Relaxed structures from a DFT study of interstitial Ta in MoS2 (R3m)

They can include metastable forms and reference structures, such as a clean host or a free molecule. Learned potentials proposed many of the starting structures, and made any amorphous part.

A periodic cell (Mo32S64Ta, charge +2, atomic moments summing to 0.7 μB), relaxed in r2SCAN+rVV10:
97
Lattice="-12.7017 0 0 -6.3508 -11 0 -6.3508 -3.6667 12.3898" pbc="T T T"
Mo -12.727 -10.994 0.025
Mo -9.502 -10.993 0.025
Mo -14.291 -8.252 0.001
Mo -11.114 -8.254 0.004
Mo -7.938 -8.251 0.002
Mo -15.869 -5.52 0.007
Mo -12.705 -5.502 0.001
Mo -9.523 -5.503 0.001
Mo -6.359 -5.52 0.008
Mo -11.114 -2.752 0.001
Mo -14.272 -2.733 0.015
Mo -7.956 -2.732 0.017
Mo -4.763 -2.754 0.061
S -15.881 -9.172 1.552
S -12.705 -9.153 1.566
S -9.523 -9.154 1.566
S -6.347 -9.172 1.551
S -14.283 -6.427 1.561
S -11.114 -6.417 1.554
S -7.944 -6.427 1.562
S -4.762 -6.427 1.565
S -12.691 -3.671 1.561
S -9.537 -3.671 1.562
S -6.37 -3.679 1.573
S -3.155 -3.679 1.573
S -11.114 -0.916 1.552
S -7.956 -0.911 1.579
S -4.763 -0.902 1.58
S -1.571 -0.912 1.578
S -19.047 -11.006 4.625
S -15.88 -11.006 4.625
S -12.699 -11.008 4.618
S -9.526 -11.008 4.619
S -17.463 -8.255 4.622
S -14.311 -8.264 4.592
S -11.112 -8.268 4.594
S -7.915 -8.265 4.593
S -15.883 -5.496 4.617
S -12.715 -5.487 4.608
S -9.511 -5.487 4.608
S -6.343 -5.496 4.617
S -11.113 -2.751 4.619
S -14.294 -2.744 4.621
S -7.932 -2.744 4.62
S -4.762 -2.749 4.625
Mo -12.737 -7.354 6.118
Mo -9.489 -7.354 6.119
Mo -17.464 -10.086 6.181
Mo -14.29 -10.085 6.17
Mo -11.114 -10.103 6.173
Mo -7.937 -10.086 6.171
Mo -15.876 -7.337 6.17
Mo -6.351 -7.337 6.169
Mo -14.312 -4.567 6.175
Mo -11.114 -4.574 6.159
Mo -7.915 -4.567 6.174
Mo -4.763 -4.583 6.177
Mo -12.702 -1.838 6.179
Mo -9.525 -1.838 6.178
Mo -6.351 -1.832 6.18
Mo -3.175 -1.832 6.181
S -19.054 -11.003 7.733
S -15.873 -11.003 7.733
S -12.703 -11.005 7.73
S -9.524 -11.006 7.73
S -14.289 -8.256 7.723
S -7.936 -8.256 7.722
S -17.463 -8.247 7.73
S -11.112 -8.249 7.69
S -15.889 -5.499 7.729
S -12.738 -5.524 7.698
S -9.489 -5.524 7.698
S -6.338 -5.499 7.728
S -11.114 -2.753 7.734
S -4.764 -2.751 7.736
S -14.297 -2.743 7.736
S -7.93 -2.743 7.735
Ta -11.114 -6.37 9.348
S -22.228 -12.836 10.832
S -19.057 -12.837 10.844
S -15.871 -12.836 10.843
S -12.7 -12.836 10.834
S -20.635 -10.094 10.834
S -17.463 -10.086 10.839
S -14.294 -10.094 10.833
S -11.113 -10.089 10.843
S -19.047 -7.331 10.838
S -15.88 -7.332 10.84
S -17.464 -4.586 10.833
S -14.29 -4.579 10.842
S -7.939 -4.58 10.842
S -12.723 -7.337 10.871
S -9.503 -7.338 10.87
S -11.115 -4.567 10.878
Mo -23.815 -11.92 12.386
Mo -15.878 -3.669 12.386
Mo -6.351 -3.67 12.386

A periodic cell (Mo16S32Ta, charge +3, net moment 2 μB), relaxed in HSE06:
49
Lattice="6.3508 -3.6667 -6.1949 0 7.3333 -6.1949 6.3508 3.6667 6.1949" pbc="T T T"
Ta 7.942 4.562 -9.245
S 6.315 3.623 -7.708
S 4.751 6.402 -7.746
Mo 6.355 1.785 -6.197
Mo 4.742 4.576 -6.197
Mo 7.941 4.562 -6.184
Mo 3.19 7.304 -6.214
Mo 6.329 7.323 -6.202
Mo 9.552 7.323 -6.201
S 6.327 -1.838 -4.672
S 4.754 0.901 -4.653
S 7.94 0.894 -4.652
S 3.181 3.632 -4.65
S 6.342 3.641 -4.665
S 9.538 3.641 -4.665
S 1.59 6.364 -4.671
S 4.765 6.398 -4.655
S 7.94 6.409 -4.668
S 11.115 6.398 -4.654
S 4.779 10.068 -1.55
S 7.94 -0.893 -1.517
S 3.189 1.821 -1.54
S 6.35 1.831 -1.542
S 9.531 1.831 -1.542
S 12.691 1.82 -1.539
S 1.589 4.548 -1.548
S 4.778 4.554 -1.538
S 7.94 4.565 -1.535
S 11.102 4.553 -1.538
S 3.215 7.289 -1.512
S 6.368 7.306 -1.538
S 9.512 7.306 -1.538
S 7.94 10.045 -1.535
Mo 1.59 2.743 -0.018
Mo 4.79 2.741 0.004
Mo 7.941 2.725 0.001
Mo 11.092 2.741 0.004
Mo 3.175 5.452 -0.001
Mo 6.351 5.479 0.005
Mo 9.53 5.479 0.005
Mo 4.788 8.242 0
Mo 7.941 8.199 0.01
Mo 6.34 10.97 -0.018
S 3.204 1.828 1.522
S 6.365 1.816 1.54
S 9.516 1.816 1.54
S 4.776 4.568 1.542
S 7.941 4.559 1.541
S 6.35 7.299 1.545

A periodic cell (Mo16S32Ta, charge +2, net moment 1 μB), relaxed in HSE06:
49
Lattice="6.3508 -3.6667 -6.1949 0 7.3333 -6.1949 6.3508 3.6667 6.1949" pbc="T T T"
Ta 7.939 4.597 -9.232
S 4.782 6.387 -7.763
S 6.332 3.641 -7.706
S 7.937 6.411 -7.701
Mo 3.181 1.814 -6.188
Mo 6.346 1.791 -6.194
Mo 4.749 4.579 -6.192
Mo 7.942 4.557 -6.153
Mo 3.213 7.294 -6.25
Mo 6.325 7.319 -6.19
Mo 9.553 7.319 -6.19
S 6.32 -1.872 -4.683
S 4.751 0.899 -4.65
S 7.941 0.886 -4.654
S 6.335 3.638 -4.653
S 9.547 3.637 -4.652
S 1.596 6.4 -4.691
S 7.939 6.413 -4.652
S 3.176 3.638 -4.649
S 4.751 6.4 -4.649
S 11.129 6.4 -4.649
S 3.191 1.828 -1.551
S 7.939 10.04 -1.554
S 4.751 10.057 -1.563
S 6.35 1.821 -1.538
S 9.528 1.821 -1.539
S 12.688 1.827 -1.549
S 1.588 4.552 -1.539
S 4.778 4.559 -1.539
S 7.94 4.565 -1.531
S 11.102 4.56 -1.539
S 3.199 7.304 -1.51
S 6.363 7.31 -1.536
S 9.517 7.31 -1.535
Mo 1.589 2.734 -0.015
Mo 4.787 2.744 0.003
Mo 7.94 2.724 0.002
Mo 11.093 2.744 0.003
Mo 3.184 5.457 0.001
Mo 6.35 5.481 0.007
Mo 4.782 8.243 0.003
Mo 7.94 8.208 0.009
Mo 6.322 10.963 -0.049
S 3.21 1.789 1.511
S 6.363 1.825 1.543
S 9.518 1.824 1.543
S 4.778 4.565 1.544
S 7.941 4.559 1.54
S 6.354 7.305 1.545

A periodic cell (Mo16S32Ta, charge +1), relaxed in HSE06:
49
Lattice="6.3508 -3.6667 -6.1949 0 7.3333 -6.1949 6.3508 3.6667 6.1949" pbc="T T T"
Ta 7.944 4.572 -9.188
S 4.762 0.916 -7.693
S 7.94 0.943 -7.722
S 3.171 3.657 -7.699
S 6.361 3.664 -7.675
S 9.521 3.662 -7.674
S 4.791 6.394 -7.732
S 7.939 6.412 -7.668
S 11.091 6.394 -7.731
Mo 4.748 -0.908 -6.163
Mo 3.178 1.83 -6.155
Mo 6.361 1.813 -6.15
Mo 1.591 4.556 -6.16
Mo 4.748 4.587 -6.156
Mo 11.132 4.586 -6.155
Mo 6.332 7.34 -6.163
Mo 9.549 7.338 -6.162
Mo 9.523 1.813 -6.15
Mo 7.942 4.579 -6.089
S 6.359 -1.843 -4.669
S 1.59 6.427 -4.677
S 4.751 0.911 -4.618
S 7.941 0.89 -4.615
S 3.172 3.652 -4.617
S 6.331 3.654 -4.607
S 9.551 3.654 -4.606
S 4.747 6.425 -4.623
S 7.94 6.443 -4.614
S 11.135 6.425 -4.622
S 3.199 1.848 -1.537
S 6.352 1.839 -1.508
S 9.53 1.838 -1.508
S 12.684 1.847 -1.537
S 4.768 4.583 -1.499
S 7.941 4.582 -1.499
S 6.358 7.324 -1.505
S 7.941 10.054 -1.532
Mo 3.216 -0.022 -0.038
Mo 7.942 2.74 0.032
Mo 1.591 2.783 -0.029
Mo 4.786 2.759 0.031
Mo 6.354 5.497 0.039
S 3.175 1.825 1.525
S 6.358 1.844 1.572
S 9.525 1.843 1.572
S 4.781 4.579 1.577
S 7.941 4.573 1.572
S 6.359 7.32 1.577
Mo 6.316 3.645 6.157

A periodic cell (Mo16S32Ta, net moment 1 μB), relaxed in HSE06:
49
Lattice="6.3508 -3.6667 -6.1949 0 7.3333 -6.1949 6.3508 3.6667 6.1949" pbc="T T T"
Ta 7.943 4.551 -9.164
S 6.335 -1.817 -7.726
S 4.764 0.914 -7.683
S 7.941 0.946 -7.724
S 6.34 3.649 -7.685
S 9.541 3.648 -7.685
S 3.17 3.652 -7.703
S 1.59 6.39 -7.725
S 4.78 6.4 -7.738
S 11.1 6.4 -7.737
Mo 4.748 -0.912 -6.155
Mo 7.941 -0.875 -6.22
Mo 3.171 1.83 -6.153
Mo 1.592 4.548 -6.164
Mo 4.732 4.606 -6.157
Mo 11.146 4.604 -6.156
Mo 6.306 7.338 -6.16
Mo 9.573 7.334 -6.159
Mo 6.373 1.805 -6.144
Mo 9.511 1.806 -6.143
Mo 7.945 4.566 -6.136
S 6.37 -1.84 -4.664
S 1.59 6.428 -4.677
S 4.75 0.912 -4.616
S 7.941 0.892 -4.6
S 3.17 3.654 -4.615
S 6.336 3.669 -4.626
S 9.546 3.667 -4.623
S 4.739 6.425 -4.615
S 7.939 6.424 -4.636
S 11.142 6.424 -4.615
S 7.939 -0.881 -1.505
S 6.351 1.837 -1.503
S 9.531 1.836 -1.502
S 3.196 1.85 -1.532
S 4.767 4.582 -1.489
S 7.941 4.576 -1.496
S 6.36 7.32 -1.506
Mo 3.218 -0.018 -0.033
Mo 12.664 -0.018 -0.034
Mo 7.941 2.742 0.034
Mo 4.787 2.756 0.038
Mo 6.363 5.496 0.042
S 3.164 1.828 1.53
S 6.36 1.838 1.574
S 9.523 1.836 1.574
S 4.782 4.579 1.578
S 7.942 4.57 1.579
S 6.361 7.321 1.578

A periodic cell (Mo16S32Ta, charge -1), relaxed in HSE06:
49
Lattice="6.3508 -3.6667 -6.1949 0 7.3333 -6.1949 6.3508 3.6667 6.1949" pbc="T T T"
Ta 7.94 4.513 -9.157
S 7.94 0.956 -7.76
S 4.762 0.916 -7.697
S 6.311 3.622 -7.735
Mo 4.751 -0.915 -6.175
Mo 6.388 1.802 -6.162
Mo 9.494 1.804 -6.162
Mo 4.723 4.631 -6.19
Mo 7.941 4.56 -6.233
Mo 6.291 7.328 -6.196
Mo 9.588 7.327 -6.197
S 6.39 -1.842 -4.691
S 6.347 3.693 -4.677
S 9.532 3.693 -4.675
S 1.591 6.45 -4.718
S 7.94 6.399 -4.695
S 4.75 0.916 -4.642
S 7.94 0.89 -4.611
S 3.171 3.663 -4.645
S 4.732 6.434 -4.645
S 11.149 6.434 -4.646
S 4.776 -0.927 -1.593
S 7.94 -0.824 -1.604
S 3.195 1.861 -1.566
S 12.686 1.86 -1.565
S 7.94 10.06 -1.571
S 6.349 1.839 -1.529
S 9.532 1.84 -1.528
S 4.766 4.584 -1.502
S 7.94 4.572 -1.524
S 3.217 7.291 -1.54
S 6.364 7.317 -1.536
S 9.516 7.317 -1.537
Mo 3.22 -0.012 -0.075
Mo 1.59 2.801 -0.056
Mo 7.94 2.744 0.008
Mo 4.783 2.752 0.018
Mo 6.374 5.496 0.018
Mo 9.509 5.497 0.018
Mo 7.941 8.219 0.003
Mo 4.804 8.294 0.005
S 3.142 1.825 1.501
S 6.359 1.825 1.544
S 9.522 1.825 1.543
S 6.359 7.33 1.549
S 4.78 4.583 1.552
S 7.941 4.567 1.563
S 4.754 2.74 4.605
Mo 6.312 3.656 6.12

A periodic cell (Mo16S32Ta, charge +5), relaxed in HSE06:
49
Lattice="6.3508 -3.6667 -6.1949 0 7.3333 -6.1949 6.3508 3.6667 6.1949" pbc="T T T"
Mo 6.348 3.661 -12.28
Ta 7.941 4.582 -9.471
S 6.304 3.638 -7.812
S 6.375 -1.848 -7.637
S 1.588 6.438 -7.635
Mo 7.94 4.587 -6.293
Mo 6.362 1.81 -6.233
Mo 1.59 4.54 -6.162
Mo 4.75 4.601 -6.233
Mo 7.94 -0.916 -6.084
Mo 3.183 7.327 -6.089
S 4.754 0.96 -4.666
S 3.214 3.634 -4.665
S 6.373 3.681 -4.737
S 9.507 3.681 -4.736
S 7.94 6.397 -4.738
S 6.229 -1.765 -4.556
S 7.94 0.987 -4.642
S 1.591 6.269 -4.55
S 4.831 6.382 -4.645
S 11.05 6.382 -4.642
S 7.941 -0.858 -1.624
S 6.329 1.862 -1.558
S 9.552 1.861 -1.557
S 4.776 4.554 -1.554
S 7.94 4.587 -1.565
S 11.105 4.553 -1.553
S 3.225 7.306 -1.616
S 6.386 7.339 -1.553
S 9.494 7.339 -1.553
S 4.687 -0.876 -1.529
S 1.589 4.495 -1.523
S 3.154 1.82 -1.445
Mo 6.33 0.002 -0.044
Mo 9.551 0.002 -0.042
Mo 7.941 2.747 -0.024
Mo 4.801 2.767 0.026
Mo 11.08 2.767 0.027
Mo 3.168 5.477 -0.037
Mo 6.35 5.5 -0.019
Mo 9.531 5.5 -0.019
Mo 4.781 8.268 -0.035
S 6.399 1.816 1.524
S 9.481 1.818 1.525
S 4.775 4.625 1.528
S 7.94 4.579 1.515
S 6.317 7.3 1.531
S 3.301 1.901 1.635
S 4.842 2.791 4.668

A periodic cell (Mo16S32Ta, charge +4, net moment 1 μB), relaxed in HSE06:
49
Lattice="6.3508 -3.6667 -6.1949 0 7.3333 -6.1949 6.3508 3.6667 6.1949" pbc="T T T"
Ta 8.006 4.523 -9.337
S 6.305 3.626 -7.762
S 6.351 -1.855 -7.696
S 1.592 6.4 -7.674
S 4.699 6.431 -7.716
Mo 7.935 -0.918 -6.168
Mo 6.36 1.791 -6.218
Mo 4.742 4.578 -6.211
Mo 7.941 4.563 -6.243
Mo 12.683 7.306 -6.163
Mo 3.17 7.315 -6.117
S 4.761 0.916 -4.661
S 3.198 3.623 -4.653
S 6.36 3.65 -4.703
S 9.522 3.65 -4.699
S 7.941 6.39 -4.704
S 6.303 -1.821 -4.614
S 7.933 0.93 -4.649
S 1.545 6.299 -4.609
S 4.802 6.377 -4.642
S 11.078 6.386 -4.649
S 7.934 -0.886 -1.573
S 3.237 7.278 -1.556
S 3.173 1.805 -1.484
S 6.343 1.836 -1.546
S 9.54 1.837 -1.547
S 1.588 4.519 -1.546
S 4.78 4.541 -1.544
S 11.1 4.541 -1.543
S 7.943 4.564 -1.546
S 6.38 7.311 -1.543
S 9.502 7.311 -1.543
Mo 6.329 -0.012 -0.022
Mo 9.548 -0.017 -0.027
Mo 4.798 2.745 0.018
Mo 7.943 2.725 -0.006
Mo 11.092 2.74 0.015
Mo 3.17 5.451 -0.017
Mo 6.353 5.479 -0.004
Mo 9.531 5.48 -0.003
Mo 4.788 8.247 -0.015
Mo 7.941 8.19 0.024
S 6.383 1.804 1.537
S 9.506 1.803 1.533
S 4.778 4.588 1.538
S 7.943 4.558 1.533
S 6.333 7.286 1.542
S 3.232 1.899 1.58
S 4.805 2.751 4.649

A periodic cell (Mo16S32Ta, charge +1, net moment 2 μB), relaxed in HSE06:
49
Lattice="6.3508 -3.6667 -6.1949 0 7.3333 -6.1949 6.3508 3.6667 6.1949" pbc="T T T"
Ta 7.938 4.558 -9.156
S 6.336 -1.837 -7.708
S 4.75 0.889 -7.688
S 7.94 0.89 -7.703
S 3.162 3.636 -7.693
S 6.294 3.617 -7.685
S 4.778 6.387 -7.739
Mo 7.939 -0.926 -6.182
Mo 6.357 1.776 -6.15
Mo 1.591 4.535 -6.152
Mo 7.946 4.548 -6.184
Mo 4.735 4.594 -6.156
Mo 3.222 7.293 -6.22
Mo 6.302 7.316 -6.154
Mo 9.577 7.313 -6.152
Mo 12.666 7.298 -6.214
Mo 4.741 -0.927 -6.15
Mo 3.176 1.811 -6.146
S 6.339 -1.872 -4.652
S 1.597 6.41 -4.669
S 4.754 0.897 -4.609
S 7.942 0.883 -4.608
S 3.177 3.638 -4.61
S 6.352 3.653 -4.644
S 9.532 3.65 -4.642
S 4.745 6.4 -4.607
S 7.939 6.386 -4.648
S 11.137 6.399 -4.607
S 7.936 -0.876 -1.502
S 3.193 1.831 -1.515
S 6.35 1.821 -1.496
S 9.529 1.82 -1.495
S 4.781 4.555 -1.494
S 7.942 4.559 -1.488
S 3.238 7.278 -1.49
S 6.368 7.303 -1.498
S 7.939 10.041 -1.519
S 4.756 10.057 -1.539
Mo 4.791 2.74 0.045
Mo 7.94 2.723 0.043
Mo 3.177 5.444 0.043
Mo 6.358 5.477 0.048
Mo 4.794 8.258 0.038
S 3.192 1.788 1.543
S 6.363 1.816 1.583
S 9.518 1.814 1.581
S 4.778 4.564 1.584
S 7.942 4.555 1.585
S 6.354 7.307 1.583

A periodic cell (Mo16S32Ta, net moment 3 μB), relaxed in HSE06:
49
Lattice="6.3508 -3.6667 -6.1949 0 7.3333 -6.1949 6.3508 3.6667 6.1949" pbc="T T T"
Ta 7.926 4.607 -9.124
S 6.328 -1.823 -7.715
S 4.744 0.909 -7.695
S 7.939 0.902 -7.71
S 6.301 3.622 -7.703
S 3.166 3.656 -7.689
S 4.795 6.399 -7.743
S 11.101 6.409 -7.733
Mo 4.738 -0.9 -6.151
Mo 1.586 4.561 -6.156
Mo 4.75 4.608 -6.16
Mo 7.931 4.635 -6.174
Mo 11.141 4.603 -6.163
Mo 3.223 7.302 -6.23
Mo 6.315 7.346 -6.158
Mo 9.567 7.348 -6.157
Mo 12.673 7.314 -6.215
Mo 3.177 1.829 -6.147
Mo 6.352 1.761 -6.147
S 6.345 -1.857 -4.657
S 6.367 3.654 -4.652
S 9.512 3.656 -4.661
S 1.606 6.44 -4.668
S 4.748 0.91 -4.601
S 7.944 0.885 -4.616
S 3.179 3.663 -4.616
S 4.749 6.418 -4.616
S 7.942 6.438 -4.632
S 11.134 6.415 -4.618
S 7.937 -0.789 -1.562
S 3.2 1.844 -1.524
S 6.353 1.848 -1.504
S 9.526 1.85 -1.503
S 4.79 4.573 -1.504
S 7.941 4.58 -1.489
S 3.221 7.29 -1.495
S 6.365 7.32 -1.502
S 7.939 10.056 -1.531
Mo 7.94 2.745 0.042
Mo 1.588 2.75 0.002
Mo 4.792 2.766 0.041
Mo 3.185 5.424 0.043
Mo 6.356 5.497 0.046
S 3.186 1.793 1.536
S 6.359 1.843 1.584
S 9.52 1.841 1.583
S 4.783 4.576 1.592
S 7.941 4.577 1.586
S 6.348 7.33 1.581

A periodic cell (Mo16S32Ta, charge +2, net moment 3 μB), relaxed in HSE06:
49
Lattice="6.3508 -3.6667 -6.1949 0 7.3333 -6.1949 6.3508 3.6667 6.1949" pbc="T T T"
Ta 7.941 4.539 -9.187
S 4.756 6.401 -7.751
S 6.277 3.602 -7.719
Mo 3.176 1.813 -6.179
Mo 6.361 1.778 -6.185
Mo 4.732 4.589 -6.19
Mo 7.941 4.559 -6.242
Mo 3.189 7.306 -6.23
Mo 6.317 7.321 -6.194
Mo 9.563 7.32 -6.193
S 6.35 -1.85 -4.683
S 6.358 3.657 -4.683
S 9.522 3.656 -4.683
S 1.591 6.389 -4.692
S 4.752 6.404 -4.653
S 7.94 6.382 -4.686
S 11.129 6.404 -4.652
S 4.756 0.898 -4.644
S 7.94 0.886 -4.643
S 3.177 3.638 -4.643
S 7.94 -0.845 -1.551
S 1.589 4.559 -1.55
S 4.774 10.068 -1.555
S 3.192 1.827 -1.547
S 6.35 1.83 -1.532
S 9.53 1.83 -1.531
S 12.688 1.826 -1.546
S 4.779 4.553 -1.525
S 7.94 4.562 -1.522
S 11.101 4.553 -1.524
S 3.252 7.269 -1.523
S 6.371 7.301 -1.532
S 9.509 7.301 -1.532
S 7.94 10.041 -1.55
Mo 1.59 2.747 -0.028
Mo 4.788 2.738 0.013
Mo 7.941 2.726 0.01
Mo 11.094 2.738 0.014
Mo 3.169 5.444 0.01
Mo 6.355 5.48 0.015
Mo 7.941 8.201 0.011
Mo 4.798 8.255 0.005
Mo 6.342 10.973 -0.034
S 3.181 1.816 1.51
S 6.362 1.812 1.546
S 9.519 1.811 1.546
S 4.774 4.565 1.551
S 7.941 4.558 1.553
S 6.353 7.305 1.551

A periodic cell (Mo16S32Ta, charge +3, net moment 2 μB), relaxed in DD-RSH-CAM:
49
Lattice="6.3508 -3.6667 -6.1949 0 7.3333 -6.1949 6.3508 3.6667 6.1949" pbc="T T T"
Ta 7.942 4.563 -9.246
S 6.314 3.622 -7.706
S 4.75 6.402 -7.746
Mo 6.356 1.784 -6.197
Mo 4.741 4.577 -6.196
Mo 7.941 4.563 -6.185
Mo 3.191 7.304 -6.214
Mo 6.328 7.324 -6.202
Mo 9.553 7.324 -6.202
S 6.325 -1.837 -4.674
S 4.753 0.902 -4.653
S 7.94 0.894 -4.652
S 6.342 3.641 -4.666
S 9.538 3.641 -4.665
S 1.59 6.362 -4.673
S 4.765 6.397 -4.655
S 7.94 6.409 -4.669
S 11.115 6.398 -4.654
S 3.181 3.631 -4.65
S 7.94 -0.891 -1.515
S 3.189 1.821 -1.54
S 6.349 1.832 -1.543
S 9.531 1.831 -1.542
S 12.691 1.82 -1.539
S 1.589 4.547 -1.548
S 4.778 4.554 -1.538
S 7.94 4.565 -1.535
S 11.102 4.553 -1.538
S 3.216 7.289 -1.51
S 6.368 7.306 -1.538
S 9.511 7.306 -1.538
S 7.94 10.045 -1.535
S 4.779 10.069 -1.55
Mo 1.59 2.743 -0.017
Mo 4.79 2.741 0.003
Mo 7.941 2.726 0.001
Mo 11.091 2.741 0.004
Mo 3.175 5.451 -0.001
Mo 6.352 5.479 0.006
Mo 9.53 5.479 0.006
Mo 4.789 8.243 0
Mo 7.941 8.198 0.01
Mo 6.34 10.97 -0.018
S 3.206 1.829 1.52
S 6.366 1.816 1.54
S 9.515 1.816 1.54
S 4.777 4.568 1.542
S 7.941 4.559 1.541
S 6.349 7.298 1.545

A periodic cell (Mo16S32Ta, charge +2, net moment 1 μB), relaxed in DD-RSH-CAM:
49
Lattice="6.3508 -3.6667 -6.1949 0 7.3333 -6.1949 6.3508 3.6667 6.1949" pbc="T T T"
Ta 7.938 4.598 -9.232
S 4.781 6.387 -7.763
S 6.331 3.639 -7.704
S 7.937 6.415 -7.697
Mo 3.213 7.293 -6.25
Mo 3.181 1.814 -6.188
Mo 6.346 1.79 -6.193
Mo 4.748 4.579 -6.192
Mo 7.942 4.557 -6.155
Mo 6.323 7.319 -6.191
Mo 9.555 7.32 -6.19
S 6.318 -1.871 -4.685
S 7.941 0.886 -4.654
S 6.335 3.639 -4.654
S 9.547 3.637 -4.653
S 1.596 6.398 -4.694
S 7.939 6.414 -4.654
S 4.751 0.899 -4.65
S 3.176 3.637 -4.649
S 4.751 6.4 -4.648
S 11.129 6.4 -4.648
S 3.191 1.828 -1.551
S 7.939 10.04 -1.554
S 4.752 10.057 -1.564
S 6.35 1.822 -1.538
S 9.528 1.821 -1.539
S 12.689 1.827 -1.549
S 1.588 4.551 -1.538
S 4.779 4.559 -1.539
S 7.94 4.565 -1.531
S 11.102 4.559 -1.539
S 3.201 7.302 -1.508
S 6.363 7.31 -1.536
S 9.516 7.31 -1.535
Mo 1.589 2.734 -0.015
Mo 4.787 2.744 0.002
Mo 7.94 2.724 0.002
Mo 11.092 2.744 0.002
Mo 3.185 5.456 0.001
Mo 6.35 5.481 0.007
Mo 4.783 8.244 0.003
Mo 7.94 8.208 0.009
Mo 6.321 10.963 -0.049
S 3.212 1.79 1.51
S 6.363 1.825 1.543
S 9.517 1.825 1.543
S 4.778 4.565 1.544
S 7.94 4.559 1.54
S 6.353 7.305 1.545

A periodic cell (Mo16S32Ta, charge +1), relaxed in DD-RSH-CAM:
49
Lattice="6.3508 -3.6667 -6.1949 0 7.3333 -6.1949 6.3508 3.6667 6.1949" pbc="T T T"
Ta 7.943 4.576 -9.191
S 4.763 0.916 -7.695
S 7.94 0.937 -7.722
S 3.172 3.657 -7.701
S 6.357 3.659 -7.677
S 9.527 3.656 -7.678
S 4.788 6.395 -7.731
S 7.939 6.423 -7.666
S 11.093 6.397 -7.73
Mo 4.747 -0.909 -6.165
Mo 3.179 1.83 -6.155
Mo 1.592 4.554 -6.16
Mo 4.748 4.588 -6.154
Mo 11.136 4.587 -6.154
Mo 3.216 7.31 -6.228
Mo 6.327 7.344 -6.163
Mo 9.553 7.344 -6.163
Mo 6.363 1.809 -6.149
Mo 9.52 1.808 -6.149
Mo 7.944 4.58 -6.101
S 6.351 -1.841 -4.67
S 1.589 6.423 -4.677
S 4.75 0.911 -4.616
S 7.941 0.889 -4.61
S 3.174 3.652 -4.615
S 6.334 3.654 -4.612
S 9.552 3.653 -4.611
S 4.749 6.426 -4.618
S 7.941 6.445 -4.62
S 11.132 6.426 -4.618
S 3.196 1.845 -1.536
S 6.35 1.842 -1.51
S 9.529 1.841 -1.512
S 12.685 1.845 -1.536
S 4.768 4.581 -1.499
S 7.941 4.583 -1.5
S 6.36 7.324 -1.507
S 7.941 10.054 -1.529
Mo 7.941 2.742 0.032
Mo 1.59 2.78 -0.023
Mo 4.784 2.757 0.031
Mo 6.354 5.496 0.039
Mo 6.317 10.978 -0.034
S 3.179 1.825 1.526
S 6.358 1.847 1.575
S 9.524 1.846 1.574
S 4.781 4.578 1.578
S 7.941 4.573 1.573
S 6.358 7.319 1.578

A periodic cell (Mo16S32Ta, net moment 1 μB), relaxed in DD-RSH-CAM:
49
Lattice="6.3508 -3.6667 -6.1949 0 7.3333 -6.1949 6.3508 3.6667 6.1949" pbc="T T T"
Ta 7.943 4.55 -9.165
S 6.336 -1.817 -7.728
S 4.764 0.914 -7.683
S 7.941 0.945 -7.725
S 6.338 3.648 -7.681
S 9.543 3.646 -7.681
S 3.17 3.652 -7.703
S 4.78 6.401 -7.737
S 11.1 6.4 -7.736
Mo 4.748 -0.913 -6.156
Mo 7.941 -0.875 -6.222
Mo 3.17 1.83 -6.153
Mo 1.592 4.547 -6.164
Mo 4.733 4.606 -6.156
Mo 11.145 4.604 -6.155
Mo 6.308 7.339 -6.159
Mo 9.571 7.336 -6.159
Mo 6.373 1.805 -6.143
Mo 9.511 1.806 -6.142
Mo 7.944 4.569 -6.135
S 6.37 -1.839 -4.666
S 1.59 6.426 -4.68
S 4.75 0.912 -4.616
S 7.941 0.891 -4.598
S 3.17 3.653 -4.615
S 6.337 3.669 -4.625
S 9.545 3.668 -4.621
S 4.74 6.426 -4.615
S 7.939 6.425 -4.634
S 11.141 6.425 -4.615
S 7.939 -0.878 -1.503
S 3.195 1.85 -1.534
S 6.352 1.837 -1.504
S 9.53 1.836 -1.503
S 4.767 4.581 -1.488
S 7.941 4.576 -1.497
S 6.36 7.319 -1.507
S 7.941 10.056 -1.532
Mo 3.217 -0.019 -0.034
Mo 12.666 -0.018 -0.035
Mo 7.941 2.742 0.034
Mo 4.787 2.755 0.037
Mo 6.363 5.495 0.042
S 3.164 1.829 1.527
S 6.36 1.839 1.575
S 9.523 1.837 1.574
S 4.782 4.579 1.578
S 7.942 4.57 1.579
S 6.361 7.321 1.578

A periodic cell (Mo16S32Ta, charge -1), relaxed in DD-RSH-CAM:
49
Lattice="6.3508 -3.6667 -6.1949 0 7.3333 -6.1949 6.3508 3.6667 6.1949" pbc="T T T"
Ta 7.94 4.51 -9.159
S 7.94 0.957 -7.761
S 4.763 0.916 -7.696
S 6.311 3.621 -7.73
Mo 4.751 -0.917 -6.177
Mo 6.388 1.802 -6.161
Mo 9.493 1.804 -6.161
Mo 4.724 4.629 -6.189
Mo 7.941 4.564 -6.227
Mo 6.295 7.329 -6.197
Mo 9.584 7.328 -6.197
S 6.391 -1.839 -4.694
S 6.347 3.693 -4.673
S 9.531 3.693 -4.671
S 1.59 6.447 -4.723
S 7.94 6.401 -4.691
S 4.749 0.915 -4.642
S 7.94 0.89 -4.61
S 3.17 3.663 -4.646
S 4.732 6.436 -4.646
S 11.148 6.436 -4.646
S 4.776 -0.927 -1.592
S 7.94 -0.822 -1.603
S 3.194 1.86 -1.568
S 12.686 1.86 -1.567
S 7.94 10.059 -1.574
S 6.35 1.839 -1.531
S 9.531 1.84 -1.529
S 4.766 4.584 -1.502
S 7.94 4.571 -1.525
S 3.217 7.29 -1.534
S 6.363 7.317 -1.537
S 9.516 7.317 -1.538
Mo 3.218 -0.012 -0.077
Mo 1.59 2.801 -0.06
Mo 7.94 2.743 0.008
Mo 4.783 2.751 0.016
Mo 6.374 5.495 0.018
Mo 9.508 5.496 0.018
Mo 7.941 8.219 0.002
Mo 4.803 8.293 0.007
S 3.142 1.827 1.498
S 6.359 1.826 1.545
S 9.522 1.826 1.544
S 6.359 7.329 1.548
S 4.781 4.582 1.552
S 7.941 4.566 1.564
S 4.754 2.74 4.607
Mo 6.314 3.656 6.119
